Relaxed structures: TaMoSe4

In TaMoSe4, one Se atom in 24 (site 2 of 4) was replaced by P, Cl or I. All runs used one cell of 36 atoms, in which the atoms and the lattice relaxed.

TaMoSe4 (P-3m1), relaxed in r2SCAN+D3(BJ) (VASP):
{"group": "P-3m1", "cell": {"a": 3.378, "c": 25.875}, "sites": [["Mo", "2d", "1/3", "2/3", 0.3759], ["Se", "2d", "1/3", "2/3", 0.0608], ["Se", "2d", "1/3", "2/3", 0.1911], ["Se", "2d", "1/3", "2/3", 0.561], ["Se", "2d", "1/3", "2/3", 0.6872], ["Ta", "2d", "1/3", "2/3", 0.8741]]}

P substituting for Se (site 2 of 4) in TaMoSe4 (P-3m1), 1 in 24, relaxed in r2SCAN+D3(BJ) (VASP):
{"group": "P31m", "cell": {"a": 5.849, "c": 25.805}, "sites": [["Mo", "1a", 0, 0, 0.6242], ["Mo", "2b", "1/3", "2/3", 0.6241], ["Mo", "3c", 0, 0.6667, 0.3753], ["P", "1a", 0, 0, 0.9341], ["Se", "1a", 0, 0, 0.312], ["Se", "1a", 0, 0, 0.4385], ["Se", "1a", 0, 0, 0.8089], ["Se", "2b", "1/3", "2/3", 0.312], ["Se", "2b", "1/3", "2/3", 0.4385], ["Se", "2b", "1/3", "2/3", 0.8108], ["Se", "2b", "1/3", "2/3", 0.9417], ["Se", "3c", 0, 0.6665, 0.6874], ["Se", "3c", 0, 0.6665, 0.1905], ["Se", "3c", 0, 0.6667, 0.5609], ["Se", "3c", 0, 0.6672, 0.0599], ["Ta", "1a", 0, 0, 0.1253], ["Ta", "2b", "1/3", "2/3", 0.1251], ["Ta", "3c", 0, 0.67, 0.8769]]}

P substituting for Se (site 2 of 4) in TaMoSe4 (P-3m1), 1 in 24, relaxed in PBE+D3(BJ) (VASP):
{"group": "P31m", "cell": {"a": 5.805, "c": 25.255}, "sites": [["Mo", "1a", 0, 0, 0.6245], ["Mo", "2b", "1/3", "2/3", 0.6244], ["Mo", "3c", 0, "2/3", 0.3752], ["P", "1a", 0, 0, 0.9364], ["Se", "1a", 0, 0, 0.3099], ["Se", "1a", 0, 0, 0.4405], ["Se", "1a", 0, 0, 0.807], ["Se", "2b", "1/3", "2/3", 0.3099], ["Se", "2b", "1/3", "2/3", 0.4405], ["Se", "2b", "1/3", "2/3", 0.8083], ["Se", "2b", "1/3", "2/3", 0.9441], ["Se", "3c", 0, 0.6664, 0.1925], ["Se", "3c", 0, 0.6666, 0.6898], ["Se", "3c", 0, 0.6667, 0.5592], ["Se", "3c", 0, 0.6676, 0.0573], ["Ta", "1a", 0, 0, 0.1251], ["Ta", "2b", "1/3", "2/3", 0.1248], ["Ta", "3c", 0, 0.6686, 0.8769]]}

Cl substituting for Se (site 2 of 4) in TaMoSe4 (P-3m1), 1 in 24, relaxed in r2SCAN+D3(BJ) (VASP):
{"group": "P31m", "cell": {"a": 5.835, "c": 25.862}, "sites": [["Cl", "1a", 0, 0, 0.9357], ["Mo", "1a", 0, 0, 0.6245], ["Mo", "2b", "1/3", "2/3", 0.6246], ["Mo", "3c", 0, 0.6667, 0.376], ["Se", "1a", 0, 0, 0.3127], ["Se", "1a", 0, 0, 0.4391], ["Se", "1a", 0, 0, 0.8098], ["Se", "2b", "1/3", "2/3", 0.3127], ["Se", "2b", "1/3", "2/3", 0.4391], ["Se", "2b", "1/3", "2/3", 0.8089], ["Se", "2b", "1/3", "2/3", 0.9396], ["Se", "3c", 0, 0.6666, 0.191], ["Se", "3c", 0, 0.6666, 0.5614], ["Se", "3c", 0, 0.6668, 0.6878], ["Se", "3c", 0, 0.6668, 0.0604], ["Ta", "1a", 0, 0, 0.1258], ["Ta", "2b", "1/3", "2/3", 0.1257], ["Ta", "3c", 0, 0.6633, 0.8738]]}

Cl substituting for Se (site 2 of 4) in TaMoSe4 (P-3m1), 1 in 24, relaxed in PBE+D3(BJ) (VASP):
{"group": "P31m", "cell": {"a": 5.793, "c": 25.347}, "sites": [["Cl", "1a", 0, 0, 0.9371], ["Mo", "1a", 0, 0, 0.6243], ["Mo", "2b", "1/3", "2/3", 0.6243], ["Mo", "3c", 0, 0.6667, 0.3761], ["Se", "1a", 0, 0, 0.3109], ["Se", "1a", 0, 0, 0.4413], ["Se", "1a", 0, 0, 0.807], ["Se", "2b", "1/3", "2/3", 0.3109], ["Se", "2b", "1/3", "2/3", 0.4413], ["Se", "2b", "1/3", "2/3", 0.8066], ["Se", "2b", "1/3", "2/3", 0.9417], ["Se", "3c", 0, 0.6666, 0.0586], ["Se", "3c", 0, 0.6666, 0.5592], ["Se", "3c", 0, 0.6666, 0.1935], ["Se", "3c", 0, 0.6667, 0.6895], ["Ta", "1a", 0, 0, 0.1261], ["Ta", "2b", "1/3", "2/3", 0.1261], ["Ta", "3c", 0, 0.6642, 0.8736]]}

I substituting for Se (site 2 of 4) in TaMoSe4 (P-3m1), 1 in 24, relaxed in r2SCAN+D3(BJ) (VASP):
{"group": "P31m", "cell": {"a": 5.862, "c": 26.041}, "sites": [["I", "1a", 0, 0, 0.9457], ["Mo", "1a", 0, 0, 0.6231], ["Mo", "2b", "1/3", "2/3", 0.6232], ["Mo", "3c", 0, 0.6667, 0.3768], ["Se", "1a", 0, 0, 0.3142], ["Se", "1a", 0, 0, 0.4394], ["Se", "1a", 0, 0, 0.8078], ["Se", "2b", "1/3", "2/3", 0.3142], ["Se", "2b", "1/3", "2/3", 0.4394], ["Se", "2b", "1/3", "2/3", 0.8049], ["Se", "2b", "1/3", "2/3", 0.9346], ["Se", "3c", 0, 0.6653, 0.0641], ["Se", "3c", 0, 0.6665, 0.5606], ["Se", "3c", 0, 0.667, 0.6858], ["Se", "3c", 0, 0.6671, 0.1933], ["Ta", "1a", 0, 0, 0.1285], ["Ta", "2b", "1/3", "2/3", 0.1289], ["Ta", "3c", 0, 0.6598, 0.8696]]}

I substituting for Se (site 2 of 4) in TaMoSe4 (P-3m1), 1 in 24, relaxed in PBE+D3(BJ) (VASP):
{"group": "P31m", "cell": {"a": 5.819, "c": 25.504}, "sites": [["I", "1a", 0, 0, 0.9476], ["Mo", "1a", 0, 0, 0.623], ["Mo", "2b", "1/3", "2/3", 0.6232], ["Mo", "3c", 0, 0.6667, 0.3768], ["Se", "1a", 0, 0, 0.3123], ["Se", "1a", 0, 0, 0.4414], ["Se", "1a", 0, 0, 0.8051], ["Se", "2b", "1/3", "2/3", 0.3122], ["Se", "2b", "1/3", "2/3", 0.4414], ["Se", "2b", "1/3", "2/3", 0.8029], ["Se", "2b", "1/3", "2/3", 0.9372], ["Se", "3c", 0, 0.6647, 0.0619], ["Se", "3c", 0, 0.6665, 0.5586], ["Se", "3c", 0, 0.6671, 0.6877], ["Se", "3c", 0, 0.6674, 0.1955], ["Ta", "1a", 0, 0, 0.1284], ["Ta", "2b", "1/3", "2/3", 0.129], ["Ta", "3c", 0, 0.6609, 0.8698]]}
